Relaxed structures: AuInTe2

One point defect at a time was put into AuInTe2: Te vacancy; Au vacancy; Te-on-Au antisite. The perfect cell has 32 atoms. Its lattice was held, and the atoms relaxed.

AuInTe2 (Pbcn), relaxed in r2SCAN+D3(BJ):
{"group": "Pbcn", "cell": {"a": 6.299, "b": 13.032, "c": 6.241}, "sites": [["Au", "4c", 0, 0.0934, 0.75], ["In", "4c", 0, 0.2501, 0.25], ["Te", "8d", 0.2123, 0.3846, 0.5392]]}

AuInTe2 (Pbcn), relaxed in rVV10:
{"group": "Pbcn", "cell": {"a": 6.328, "b": 13.1, "c": 6.411}, "sites": [["Au", "4c", 0, 0.0895, 0.25], ["In", "4c", 0, 0.2503, 0.75], ["Te", "8d", 0.21, 0.3876, 0.0397]]}

AuInTe2 (Pbcn), relaxed in r2SCAN+D3(BJ)-ATM:
{"group": "Pbcn", "cell": {"a": 6.312, "b": 13.1, "c": 6.255}, "sites": [["Au", "4c", 0, 0.0941, 0.75], ["In", "4c", 0, 0.2501, 0.25], ["Te", "8d", 0.2129, 0.3839, 0.5386]]}

A neutral Te vacancy in AuInTe2 (Pbcn), 32-atom cell, relaxed in r2SCAN+D3(BJ):
31
Lattice="-6.2995 0 -6.2413 6.2995 0 -6.2413 0 -13.0324 0" pbc="T T T"
Au -0.078 -1.275 -11.035
In 0.444 -9.443 -10.822
Te -1.564 -11.168 -9.663
Te -1.343 -5.138 -9.596
Te 1.751 -1.456 -9.228
Au 3.047 -5.687 -8.139
In 3.161 -9.512 -7.917
In 0.002 -3.284 -7.904
Au 0.141 -11.626 -7.814
In -3.109 -9.698 -7.767
Au -3.11 -5.38 -7.734
Te 4.392 -1.681 -6.556
Te -1.772 -1.469 -6.592
Te 5.099 -7.867 -6.462
Te 1.333 -5.21 -6.25
Te -4.382 -11.51 -5.987
Te 1.899 -11.24 -5.999
Te -1.789 -7.9 -6.026
Te -4.937 -5.051 -5.948
In 3.111 -3.507 -4.786
In -3.137 -3.188 -4.762
Au 0.016 -1.318 -4.751
Au 3.222 -7.689 -4.706
In -0.085 -9.706 -4.633
Au -3.645 -8.021 -3.87
Te -1.348 -5.063 -3.533
Te -1.772 -11.54 -3.258
Te 1.799 -1.734 -2.954
Te 1.387 -7.98 -2.913
In -0.054 -3.421 -1.584
Au 0.004 -11.779 -1.427

A neutral Te vacancy in AuInTe2 (Pbcn), 32-atom cell, relaxed in rVV10:
31
Lattice="-6.3276 0 -6.4108 6.3276 0 -6.4108 0 -13.0998 0" pbc="T T T"
Au -0.14 -1.078 -11.482
In 0.514 -9.514 -11.1
Te -1.502 -11.308 -9.889
Te -1.436 -5.191 -9.838
Te 1.678 -1.363 -9.579
Au 3.027 -5.746 -8.344
In -0.028 -3.273 -8.17
In 3.23 -9.609 -8.113
Au 0.198 -11.801 -7.962
In -3.069 -9.759 -7.979
Au -3.214 -5.43 -7.91
Te 4.265 -1.636 -6.785
Te -1.85 -1.43 -6.842
Te 5.255 -7.929 -6.683
Te 1.274 -5.237 -6.427
Te -1.756 -7.932 -6.159
Te -4.262 -11.609 -6.094
Te 1.99 -11.377 -6.108
Te -5.062 -5.07 -6.074
Au 3.322 -7.706 -4.913
In 3.05 -3.481 -4.901
In -3.179 -3.173 -4.917
Au -0.067 -1.209 -4.926
In -0.044 -9.806 -4.728
Au -3.598 -8.026 -3.922
Te -1.373 -5.112 -3.627
Te -1.683 -11.722 -3.266
Te 1.715 -1.642 -3.05
Te 1.476 -7.986 -3.048
In -0.127 -3.401 -1.621
Au 0.074 -12.02 -1.334

A neutral Te vacancy in AuInTe2 (Pbcn), 32-atom cell, relaxed in r2SCAN+D3(BJ)-ATM:
31
Lattice="-6.312 0 -6.2551 6.312 0 -6.2551 0 -13.1001 0" pbc="T T T"
Au -0.066 -1.301 -11.059
In 0.434 -9.492 -10.844
Te -1.576 -11.213 -9.677
Te -1.34 -5.154 -9.621
Te 1.759 -1.48 -9.249
Au 3.061 -5.705 -8.155
In 3.165 -9.561 -7.932
In 0.004 -3.303 -7.921
Au 0.135 -11.669 -7.834
In -3.121 -9.742 -7.776
Au -3.109 -5.404 -7.762
Te 4.419 -1.7 -6.571
Te -1.771 -1.492 -6.598
Te 5.093 -7.908 -6.464
Te 1.344 -5.229 -6.268
Te -4.402 -11.558 -6.001
Te 1.892 -11.288 -6.018
Te -1.797 -7.944 -6.032
Te -4.938 -5.076 -5.977
In 3.124 -3.525 -4.803
In -3.144 -3.214 -4.773
Au 0.02 -1.341 -4.761
Au 3.22 -7.731 -4.703
In -0.087 -9.751 -4.64
Au -3.656 -8.082 -3.879
Te -1.351 -5.087 -3.541
Te -1.777 -11.585 -3.264
Te 1.808 -1.755 -2.968
Te 1.383 -8.028 -2.913
In -0.046 -3.444 -1.597
Au 0.001 -11.822 -1.434

A neutral Au vacancy in AuInTe2 (Pbcn), 32-atom cell, relaxed in r2SCAN+D3(BJ):
31
Lattice="-6.2995 0 -6.2413 6.2995 0 -6.2413 0 -13.0324 0" pbc="T T T"
In -0.042 -9.824 -10.954
Au -0.125 -1.072 -10.858
Te -1.827 -11.594 -9.655
Te -1.342 -5.041 -9.565
Te 1.321 -8.094 -9.133
Te 1.746 -1.405 -9.106
Au 3.136 -5.268 -7.87
In -3.123 -9.834 -7.839
In 3.123 -9.834 -7.765
In 0 -3.242 -7.802
Au -3.136 -5.268 -7.733
Te -1.321 -8.094 -6.471
Te 4.943 -8.039 -6.505
Te 4.45 -1.534 -6.485
Te -1.746 -1.405 -6.497
Te -4.48 -11.55 -6.01
Te 1.342 -5.041 -6.038
Te 1.827 -11.594 -5.949
Te -4.95 -4.921 -5.943
Au -3.15 -7.805 -4.681
Au 3.15 -7.743 -4.681
In 3.15 -3.312 -4.681
In -3.15 -3.102 -4.681
Au 0.125 -1.072 -4.746
In 0.042 -9.824 -4.649
Te -1.819 -11.55 -3.352
Te -1.349 -4.921 -3.419
Te 1.356 -8.039 -2.857
Te 1.849 -1.534 -2.877
Au 0 -11.86 -1.56
In 0 -3.244 -1.56

A neutral Au vacancy in AuInTe2 (Pbcn), 32-atom cell, relaxed in rVV10:
31
Lattice="-6.3276 0 -6.4108 6.3276 0 -6.4108 0 -13.0998 0" pbc="T T T"
In -0.044 -9.871 -11.238
Au -0.11 -1.03 -11.13
Te -1.845 -11.701 -9.91
Te -1.329 -5.105 -9.838
Te 1.315 -8.089 -9.374
Te 1.788 -1.38 -9.329
Au 3.146 -5.357 -8.071
In -3.135 -9.888 -8.05
In 3.135 -9.888 -7.977
Au -3.146 -5.357 -7.956
In 0 -3.265 -8.013
Te -1.315 -8.089 -6.652
Te 4.982 -8.045 -6.68
Te -1.788 -1.38 -6.697
Te 4.476 -1.502 -6.649
Te -4.489 -11.643 -6.166
Te 1.329 -5.105 -6.189
Te 1.845 -11.701 -6.117
Te -4.98 -4.996 -6.111
Au 0.11 -1.03 -4.897
In 0.044 -9.871 -4.789
Au -3.164 -7.782 -4.808
Au 3.164 -7.725 -4.808
In 3.164 -3.326 -4.808
In -3.164 -3.123 -4.808
Te -1.348 -4.996 -3.505
Te -1.839 -11.643 -3.45
Te 1.852 -1.502 -2.967
Te 1.346 -8.045 -2.936
Au 0 -11.965 -1.603
In 0 -3.272 -1.603

A neutral Au vacancy in AuInTe2 (Pbcn), 32-atom cell, relaxed in r2SCAN+D3(BJ)-ATM:
31
Lattice="-6.312 0 -6.2551 6.312 0 -6.2551 0 -13.1001 0" pbc="T T T"
In -0.041 -9.873 -10.979
Au -0.115 -1.097 -10.889
Te -1.837 -11.639 -9.682
Te -1.347 -5.054 -9.586
Te 1.328 -8.146 -9.155
Te 1.749 -1.424 -9.131
In -3.133 -9.884 -7.858
Au 3.142 -5.284 -7.882
In 3.133 -9.884 -7.78
Au -3.142 -5.284 -7.755
In 0 -3.257 -7.819
Te -1.328 -8.146 -6.483
Te 4.951 -8.086 -6.515
Te 4.464 -1.548 -6.496
Te -1.749 -1.424 -6.506
Te 1.347 -5.054 -6.052
Te -4.493 -11.602 -6.027
Te 1.837 -11.639 -5.956
Te -4.955 -4.941 -5.963
In 0.041 -9.873 -4.658
Au -3.156 -7.859 -4.691
Au 3.156 -7.789 -4.691
In 3.156 -3.325 -4.691
In -3.156 -3.124 -4.691
Au 0.115 -1.097 -4.748
Te -1.819 -11.602 -3.355
Te -1.357 -4.941 -3.419
Te 1.361 -8.086 -2.868
Te 1.848 -1.548 -2.887
Au 0 -11.912 -1.564
In 0 -3.26 -1.564

A neutral Te-on-Au antisite in AuInTe2 (Pbcn), 32-atom cell, relaxed in r2SCAN+D3(BJ):
32
Lattice="-6.2995 0 -6.2413 6.2995 0 -6.2413 0 -13.0324 0" pbc="T T T"
Au 0.189 -1.375 -11.039
In -0.109 -9.645 -10.884
Te -1.129 -4.935 -9.815
Te -2.118 -11.319 -9.692
Te 2.03 -1.738 -9.277
Te 1.163 -7.973 -8.975
Au -3.051 -5.496 -8.182
Te 0.147 -11.97 -8.014
Au 3.314 -5.405 -7.967
In 0.107 -3.271 -7.871
In -3.348 -9.732 -7.655
In 3.089 -9.611 -7.695
Te -1.743 -1.602 -6.512
Te 4.587 -1.511 -6.529
Te -1.509 -8.003 -6.36
Te 4.731 -7.788 -6.253
Te -4.777 -5.21 -6.26
Te 1.508 -5.06 -6.145
Te -4.662 -11.525 -5.899
Te 1.841 -11.328 -5.762
In -3.008 -3.503 -4.842
In 3.205 -3.248 -4.745
Au 0.033 -1.303 -4.678
In -0.162 -9.702 -4.526
Au -3.286 -7.635 -4.507
Au 3.002 -7.497 -4.325
Te -1.114 -5.114 -3.483
Te -1.992 -11.454 -3.265
Te 1.874 -1.53 -2.898
Te 1.089 -8.008 -2.648
In 0.07 -3.325 -1.609
Au -0.162 -11.767 -1.484

A neutral Te-on-Au antisite in AuInTe2 (Pbcn), 32-atom cell, relaxed in rVV10:
32
Lattice="-6.3276 0 -6.4108 6.3276 0 -6.4108 0 -13.0998 0" pbc="T T T"
Au 0.201 -1.333 -11.29
In -0.116 -9.711 -11.231
Te -1.096 -4.975 -10.078
Te -2.144 -11.427 -9.97
Te 2.088 -1.721 -9.499
Te 1.122 -8.023 -9.225
Au -3.035 -5.547 -8.381
Te 0.179 -12.07 -8.279
Au 3.317 -5.469 -8.2
In 0.116 -3.276 -8.07
In -3.356 -9.795 -7.873
In 3.087 -9.688 -7.904
Te -1.716 -1.505 -6.674
Te 4.595 -1.461 -6.656
Te -1.517 -7.996 -6.532
Te 4.746 -7.79 -6.443
Te -4.792 -5.264 -6.411
Te 1.498 -5.132 -6.308
Te -4.687 -11.665 -6.113
Te 1.828 -11.451 -5.921
In -2.985 -3.482 -4.992
In 3.203 -3.265 -4.853
Au 0.057 -1.199 -4.761
In -0.183 -9.753 -4.652
Au -3.319 -7.633 -4.621
Au 2.998 -7.513 -4.458
Te -1.091 -5.155 -3.575
Te -2.054 -11.557 -3.395
Te 1.908 -1.513 -2.924
Te 1.068 -8.034 -2.717
Au -0.169 -11.918 -1.598
In 0.056 -3.339 -1.619

A neutral Te-on-Au antisite in AuInTe2 (Pbcn), 32-atom cell, relaxed in r2SCAN+D3(BJ)-ATM:
32
Lattice="-6.312 0 -6.2551 6.312 0 -6.2551 0 -13.1001 0" pbc="T T T"
Au 0.184 -1.389 -11.078
In -0.11 -9.687 -10.906
Te -1.14 -4.958 -9.833
Te -2.111 -11.366 -9.705
Te 2.02 -1.749 -9.309
Te 1.177 -8.017 -9.003
Au -3.059 -5.516 -8.197
Te 0.145 -12.035 -8.017
Au 3.318 -5.419 -7.97
In 0.106 -3.291 -7.893
In -3.356 -9.78 -7.671
In 3.097 -9.657 -7.709
Te 4.599 -1.534 -6.557
Te -1.75 -1.629 -6.527
Te -1.507 -8.058 -6.375
Te 4.74 -7.832 -6.265
Te -4.789 -5.231 -6.278
Te 1.507 -5.073 -6.155
Te -4.667 -11.567 -5.902
Te 1.847 -11.372 -5.774
In -3.021 -3.524 -4.851
In 3.216 -3.264 -4.762
Au 0.031 -1.328 -4.697
In -0.16 -9.751 -4.53
Au -3.29 -7.692 -4.529
Au 3.009 -7.546 -4.34
Te -1.132 -5.14 -3.483
Te -1.984 -11.505 -3.256
Te 1.874 -1.545 -2.918
Te 1.1 -8.051 -2.658
In 0.076 -3.347 -1.624
Au -0.159 -11.814 -1.469
